Relaxed structures: WPSb

Films of WPSb with (010) faces were cut to different thicknesses. Each has the bulk's composition, and bare surfaces. Indices refer to the conventional cell of the ordered crystal (Cmc21). The in-plane lattice was held at the bulk's, and all atoms relaxed.

WPSb (Cmc21), relaxed in PBEsol (VASP):
{"group": "Cmc2_1", "cell": {"a": 3.266, "b": 12.071, "c": 5.474}, "sites": [["P", "4a", 0, 0.2107, 0.2172], ["Sb", "4a", 0, 0.0693, 0.8823], ["W", "4a", 0, 0.3849, 0.9835]]}

The (010) surface of WPSb (Cmc21), 6.0 Å film, relaxed in PBEsol (VASP):
6
Lattice="5.4729 0 0 0 3.2665 0 0 0 17.3615" pbc="T T F"
Sb 1.006 0 5.792
W 2.728 1.633 7.208
P 4.021 0 8.316
P 1.285 1.633 9.046
W 5.465 0 10.154
Sb 3.742 1.633 11.569

The (010) surface of WPSb (Cmc21), 12.1 Å film, relaxed in PBEsol (VASP):
12
Lattice="5.4729 0 0 0 3.2665 0 0 0 23.3966" pbc="T T F"
Sb 0.985 0 5.977
W 2.805 1.633 7.201
P 4.213 0 8.221
P 1.438 1.633 9.119
W 0.04 0 10.266
Sb 3.294 1.633 10.87
Sb 0.557 1.633 12.527
W 2.776 0 13.13
P 4.174 1.633 14.277
P 1.477 0 15.176
W 0.068 1.633 16.195
Sb 3.721 0 17.42

The (010) surface of WPSb (Cmc21), 18.1 Å film, relaxed in PBEsol (VASP):
18
Lattice="5.4729 0 0 0 3.2665 0 0 0 29.4316" pbc="T T F"
Sb 1.031 0 5.954
W 2.838 1.633 7.199
P 4.24 0 8.221
P 1.465 1.633 9.12
W 0.07 0 10.276
Sb 3.318 1.633 10.855
Sb 0.584 1.633 12.523
W 2.764 0 13.101
P 4.218 1.633 14.242
P 1.482 0 15.189
W 0.028 1.633 16.33
Sb 3.32 0 16.908
Sb 0.582 0 18.577
W 2.806 1.633 19.155
P 4.202 0 20.312
P 1.504 1.633 21.21
W 0.101 0 22.232
Sb 3.767 1.633 23.477
